Computed properties of Sc4Ag2TlAl (R-3m)

Sc4Ag2TlAl was modelled from Sc4Ag2InAl (R-3m) by replacing In by Tl.

VASP relaxed the cell in r2SCAN, with PBE PAW potentials (Al, Sc_sv, Ag, Tl_d), a 450 eV cutoff, Gaussian smearing of 0.1 eV. That geometry also served for the hybrid HSE06 (VASP). A copy was also relaxed with PBEsol (VASP) and the machine-learned potential PET-OMat-S.

Computing times, on virtual CPUs of a shared Intel Xeon server
Method | k-points | One run
r2SCAN (VASP) | 8×8×8 | not given
r2SCAN (GPAW) | 8×8×8 | 19 min on 8 CPUs
PBEsol (VASP) | 8×8×8 | not given
r2SCAN+rVV10 (VASP) | 8×8×8 | not given
HSE06 (VASP) | 6×6×6 | not given
HSE12s (VASP) | 6×6×6 | not given
PET-OMat-S | n/a | under 1 s on 1 CPU
One run is the wall time to compute the 8-atom cell from scratch, at fixed geometry with those k-points, plus any analysis of its bands, orbitals and charges, which differs between methods. HSE06 (VASP) takes its exact exchange from every second k-point along each axis.

HSE06 tends to make a metal's bands too wide and its moments too large, so a GGA is often nearer to measurement. The density of states is a broadened average over interpolated bands, and can be 20% or more from the value at the Fermi level itself.

Trigonal, R-3m (No. 166, hexagonal axes), with a = 4.880 Å, c = 24.142 Å
Al 3b (0, 0, 1/2)
Sc 6c (0, 0, 0.1260), 6c (0, 0, 0.3772)
Ag 6c (0, 0, 0.2433)
Tl 3a (0, 0, 0)

Property | Method and value
Formation energy (eV/atom) | r2SCAN gives −0.379, PBEsol gives −0.367, PET-OMat-S gives −0.336
Volume per atom (Å³) | r2SCAN gives 20.75, PBEsol gives 20.16, PET-OMat-S gives 21.07
Bulk modulus (GPa) | PET-OMat-S gives 74
Density of states at E_F (states/eV per atom) | r2SCAN gives 0.65, HSE06 gives 0.42, PBEsol gives 0.83

It has no band gap in r2SCAN, and the states at the Fermi level are mainly Sc d. It has none in HSE06 or HSE12s either.

At 0 K, PET-OMat-S finds no imaginary vibration in a supercell of 64 atoms.